Crystal record: CuGaP2Se6 (P-31c)

This crystal was built from AgGaP2Se6 (P-31c) by replacing Ag by Cu.

How was it computed?
VASP relaxed the cell in HSE06+D3, with PBE PAW potentials (P, Cu, Ga_d, Se), a 500 eV cutoff, Gaussian smearing of 0.1 eV, 25% exact exchange screened at 0.2 1/Å, and energies, forces and stresses corrected to twice the k-points along each axis by r2SCAN's change. That geometry also served for rMS-RPBEl (VASP). A copy was also relaxed with r2SCAN+D3(BJ) (VASP).

Computing times, on virtual CPUs of a shared Intel Xeon server
Method | k-points | One run
HSE06+D3 (VASP) | 2×2×1 | 4.4 min on 6 CPUs
r2SCAN+D3(BJ) (VASP) | 6×6×2 | 4.6 min on 12 CPUs
rMS-RPBEl (VASP) | 6×6×2 | 19 min on 6 CPUs
B3LYP (VASP) | 3×3×1 | 4.3 min on 8 CPUs
G0W0@HSE06 (VASP) | 2×2×1 | 40 min on 16 CPUs
evGW@r2SCAN (VASP) | 2×2×1 | 26 min on 16 CPUs
One run is the wall time to compute the 20-atom cell from scratch, at fixed geometry with those k-points, plus any analysis of its bands, orbitals and charges, which differs between methods. Semilocal runs correct the energies, forces and stresses of HSE06+D3 (VASP) for a coarse k-mesh, and a single run's time leaves them out.

The formation energy's elemental references include orthorhombic P. HSE06+D3 (VASP): In tests on layered crystals, this functional mostly had a layer's own lattice within 1%, but put the layers 2 to 3% too far apart. rMS-RPBEl is a regularised meta-GGA “made simple”, meant for molecules on metals. rMS-RPBEl typically makes a semiconductor's gap 0.8 eV too narrow. The HSE06+D3 k-mesh is coarse, which can put its gap about 0.1 eV off.

What does the calculation predict?
Method | Band gap (eV) | Formation energy (eV/atom) | Volume per atom (Å³) | Harmonic-mean electron mass (m_e)
HSE06+D3 | 1.29 | n/a | 22.79 | n/a
r2SCAN+D3(BJ) | 0.44 | −0.253 | 22.22 | 0.197
rMS-RPBEl | 0.52 | n/a | n/a | n/a

In HSE06+D3 the gap is indirect; the conduction edge is mainly Ga s and Se p. evGW@r2SCAN tends to overestimate gaps. The self-consistent evGW@r2SCAN in the program VASP gives a band gap of 1.19 eV. Rev-vdW-DF2 in the program VASP disagrees on the band gap, giving 0.00 eV.

Where are the atoms?
data_CuGaP2Se6
_symmetry_space_group_name_H-M 'P-31c'
_symmetry_Int_Tables_number 163
_cell_length_a 6.242
_cell_length_b 6.242
_cell_length_c 13.509
_cell_angle_alpha 90
_cell_angle_beta 90
_cell_angle_gamma 120
loop_
_atom_site_label
_atom_site_fract_x
_atom_site_fract_y
_atom_site_fract_z
P1 0.6667 0.3333 0.1686
Ga1 0 0 0.25
Se1 0.3225 0.0006 0.127
Cu1 0.3333 0.6667 0.25

Ga has 6 Se at 2.61 Å; Cu has 6 Se at 2.69 Å.